Relaxed structures: VSe

In VSe, every V atom was replaced by Ni or Nb. Each began in the structure of VSe, and the atoms and the lattice relaxed within its symmetry.

NiSe (Cmcm), relaxed in r2SCAN (VASP):
{"group": "Cmcm", "cell": {"a": 3.654, "b": 6.324, "c": 5.263}, "sites": [["Ni", "4a", 0, 0, 0], ["Se", "4c", 0, 0.3331, 0.25]]}

NiSe (Cmcm), relaxed in PBEsol (VASP):
{"group": "Cmcm", "cell": {"a": 3.652, "b": 6.322, "c": 5.108}, "sites": [["Ni", "4a", 0, 0, 0], ["Se", "4c", 0, 0.3332, 0.25]]}

NbSe (Cmcm), unstable to distortion according to a learned potential, relaxed in r2SCAN (VASP):
{"group": "Cmcm", "cell": {"a": 3.427, "b": 5.944, "c": 6.994}, "sites": [["Nb", "4a", 0, 0, 0], ["Se", "4c", 0, 0.3333, 0.25]]}

NbSe (started in Cmcm), unstable to distortion according to a learned potential, relaxed in PBEsol (VASP):
{"group": "P6_3/mmc", "cell": {"a": 3.377, "c": 6.992}, "sites": [["Nb", "2a", 0, 0, 0], ["Se", "2d", "1/3", "2/3", 0.75]]}

NbSe (Cmcm), held on the lattice of VSe, relaxed in r2SCAN (VASP):
{"group": "Cmcm", "cell": {"a": 3.842, "b": 6.372, "c": 6.034}, "sites": [["Nb", "4a", 0, 0, 0], ["Se", "4c", 0, 0.3396, 0.25]]}

NbSe (Cmcm), held on the lattice of VSe, relaxed in PBEsol (VASP):
{"group": "Cmcm", "cell": {"a": 3.781, "b": 5.961, "c": 5.94}, "sites": [["Nb", "4a", 0, 0, 0], ["Se", "4c", 0, 0.3499, 0.25]]}
